Crystal record: Pb2CrGaO5 (Ima2)

The starting structure is that of Ca2MnAlO5 (Ima2), with Mn replaced by Cr, Ca replaced by Pb, and Al replaced by Ga.

VASP relaxed the atoms and the lattice in PBE+U, with PBE PAW potentials (O, Cr_pv, Ga_d, Pb_d), a 520 eV cutoff, Gaussian smearing of 0.05 eV, U = 3.7 eV on Cr d and 4×4×4 k-points along the computed cell's own vectors. r2SCAN was run once at that geometry, with no U, from the same starting spins. Its potential for Cr has the 3p shell in the core. The spins are collinear and spin–orbit coupling is left out, so no moment has an orbital part. An atom's moment is the part within a sphere round it, so the atoms' moments needn't add up to the cell's. In a test, such moments on V to Ni lay typically 0.2 to 0.4 μB from measured ordered moments. In a test, a search of spin orders like the one below ended with antiparallel spins for three in four known antiferromagnets, and with parallel ones for seven in eight ferromagnets.

Computing times, on virtual CPUs of a shared server
Method | k-points | Work | Runs | Total CPU time
PBE+U (VASP) | 4×4×4 | 1 cell of 18 atoms, relaxed | 6 | 1.9 h
r2SCAN (VASP) | 4×4×4 | 1 cell of 18 atoms, fixed geometry | 1 | 54 min
A total includes any relaxation, mostly from another method's geometry, and further runs for band edges, spin states, other properties or references, whose cells and meshes can differ.

The PBE+U formation energy is against the pure elements, each relaxed by the same method but with no U on Cr. It includes the fitted corrections of Wang et al. (2021) that the Materials Project uses: −0.687 eV for each O and −1.999 eV for each Cr. In a test on known compounds, such values lay typically 0.05 eV per atom from measured enthalpies, and over 0.18 in one case of ten. It doesn't show whether the crystal is stable against other compounds.

The crystal is orthorhombic (Ima2). Its 18-atom cell in JSON:
{"lattice_angstrom": [[0.0, 0.0, 5.7466], [0.0, 5.9279, 0.0], [-7.5006, 2.964, 2.8733]], "species": ["O", "O", "O", "O", "O", "O", "O", "O", "O", "O", "Cr", "Cr", "Ga", "Ga", "Pb", "Pb", "Pb", "Pb"], "fractional": [[0.0849, 0.4155, 0.5], [0.5849, 0.5845, 0.5], [0.3457, 0.9221, 0.2784], [0.6241, 0.0779, 0.7216], [0.8457, 0.2996, 0.2784], [0.1241, 0.7004, 0.7216], [0.2652, 0.2641, 0.9852], [0.2504, 0.7359, 0.0148], [0.7504, 0.7493, 0.0148], [0.7652, 0.2507, 0.9852], [0.5025, 0.0, 0.0], [0.0025, 0.5, 0.0], [0.7721, 0.3275, 0.5], [0.2721, 0.6725, 0.5], [0.8964, 0.9189, 0.2223], [0.6187, 0.6412, 0.7777], [0.1187, 0.0811, 0.7777], [0.3964, 0.3588, 0.2223]]}

Spin moments in μB, in the same order of atoms:
PBE+U: 0.00 0.00 −0.01 −0.01 0.01 0.01 0.00 0.00 0.00 0.00 2.94 −2.94 0.00 0.00 0.00 0.00 0.00 0.00
r2SCAN: 0.00 0.00 −0.01 −0.01 0.01 0.01 0.00 0.00 0.00 0.00 2.86 −2.86 0.00 0.00 0.00 0.00 0.00 0.00

Net spin moment of the 18-atom cell: PBE+U gives 0.00 μB, r2SCAN gives 0.00 μB
Formation energy: PBE+U gives −1.848 eV/atom
Volume: PBE+U gives 14.20 Å³ per atom

In PBE+U the state given has antiparallel spins that cancel, and a gap at the computed k-points. Its spins started with sizes of 4 μB on Cr. The crystal was first relaxed from a start with parallel spins, and one other pattern of signs was then tried at that geometry. That lay 38 meV per atom of Cr below the first state, so it was relaxed in its turn and is the one given. The first had parallel spins, with a net moment of 6.00 μB for this cell. An order that wasn't tried may lie lower. The relaxation kept the symmetry of the atoms and their starting spins. Any distortions of under 0.02 Å were then averaged out.